Relaxed structures: Cu3NbS4

In Cu3NbS4, one Cu atom in 12 was replaced by Co or Pb. All runs used one cell of 32 atoms, in which the atoms and the lattice relaxed.

Cu3NbS4 (P-43m), relaxed in r2SCAN (VASP):
{"group": "P-43m", "cell": {"a": 5.491}, "sites": [["Cu", "3d", 0, 0, 0.5], ["Nb", "1a", 0, 0, 0], ["S", "4e", 0.2438, 0.2438, 0.7562]]}

Co substituting for Cu in Cu3NbS4 (P-43m), 1 in 12, spin-polarized, relaxed in PBEsol (VASP):
{"group": "I-42m", "cell": {"a": 10.827, "c": 10.825}, "sites": [["Co", "2b", 0, 0, 0.5], ["Cu", "2a", 0, 0, 0], ["Cu", "4c", 0, 0.5, 0], ["Cu", "16j", 0.0006, 0.2497, 0.7482], ["Nb", "4d", 0, 0.5, 0.25], ["Nb", "4e", 0, 0, 0.2495], ["S", "8i", 0.1195, 0.1195, 0.3792], ["S", "8i", 0.1233, 0.1233, 0.8729], ["S", "16j", 0.1223, 0.3761, 0.1275]]}

Pb substituting for Cu in Cu3NbS4 (P-43m), 1 in 12, spin-polarized, relaxed in PBEsol (VASP):
32
Lattice="5.5689 0.0991 -7.9747 -5.5586 -7.6957 0.1148 -5.3604 -0.0253 -7.8358" pbc="T T T"
Nb 0.108 0.067 -15.666
S -4.028 -5.805 -15.434
Cu 0.009 -1.78 -13.678
S -1.352 -3.664 -13.63
S -4.096 -5.682 -11.7
Cu -2.615 -3.807 -11.668
S 1.307 -1.784 -11.749
S -3.995 -1.901 -11.589
Cu -5.58 -5.826 -9.875
S -1.154 -3.891 -9.923
Cu 0.021 -1.943 -9.803
S -1.382 -0.054 -9.742
S 4.097 -0.06 -9.689
Cu -5.425 -2.013 -9.588
S -4.253 -5.767 -7.984
Nb -5.546 -7.658 -7.794
Cu -2.831 -7.619 -7.751
S 1.37 -1.817 -7.835
Cu -2.718 -0.099 -7.674
S -4.158 -1.941 -7.625
Cu -5.574 -5.548 -6.094
S -1.452 -7.527 -5.864
S -6.758 -7.575 -5.829
Cu -0.053 -5.654 -5.787
S -1.198 -3.606 -5.824
Cu 0.181 -1.752 -5.802
S -3.741 -5.381 -4.774
Cu -2.689 -3.509 -4.054
Nb -5.424 -3.905 -3.869
Nb 0.005 -3.733 -3.869
Pb -4.531 -6.544 -2.493
S -1.443 -3.817 -2.071

Pb substituting for Cu in Cu3NbS4 (P-43m), 1 in 12, spin-polarized, relaxed in r2SCAN (VASP):
32
Lattice="5.644 0.1015 -8.0832 -5.6277 -7.8046 0.1214 -5.4329 -0.0164 -7.9424" pbc="T T T"
Nb 0.109 0.072 -15.871
S -4.087 -5.902 -15.644
Cu 0.007 -1.802 -13.854
S -1.35 -3.717 -13.801
S -4.156 -5.733 -11.86
S 1.324 -1.826 -11.91
Cu -2.653 -3.835 -11.823
S -4.063 -1.931 -11.756
S -1.186 -3.905 -10.064
Cu -5.64 -5.897 -10.005
Cu 0.01 -1.953 -9.941
S -1.385 -0.037 -9.862
S 4.172 -0.062 -9.804
Cu -5.525 -2.049 -9.691
S -4.306 -5.857 -8.096
Nb -5.612 -7.756 -7.896
Cu -2.862 -7.731 -7.859
S 1.377 -1.82 -7.947
S -4.222 -1.95 -7.724
Cu -2.761 -0.095 -7.737
Cu -5.624 -5.61 -6.183
S -6.825 -7.675 -5.913
S -1.452 -7.644 -5.948
Cu -0.039 -5.735 -5.863
S -1.197 -3.658 -5.897
Cu 0.181 -1.781 -5.888
S -3.803 -5.45 -4.817
Cu -2.724 -3.56 -4.132
Nb -5.502 -3.958 -3.906
Nb 0.004 -3.784 -3.924
Pb -4.572 -6.634 -2.545
S -1.454 -3.878 -2.116
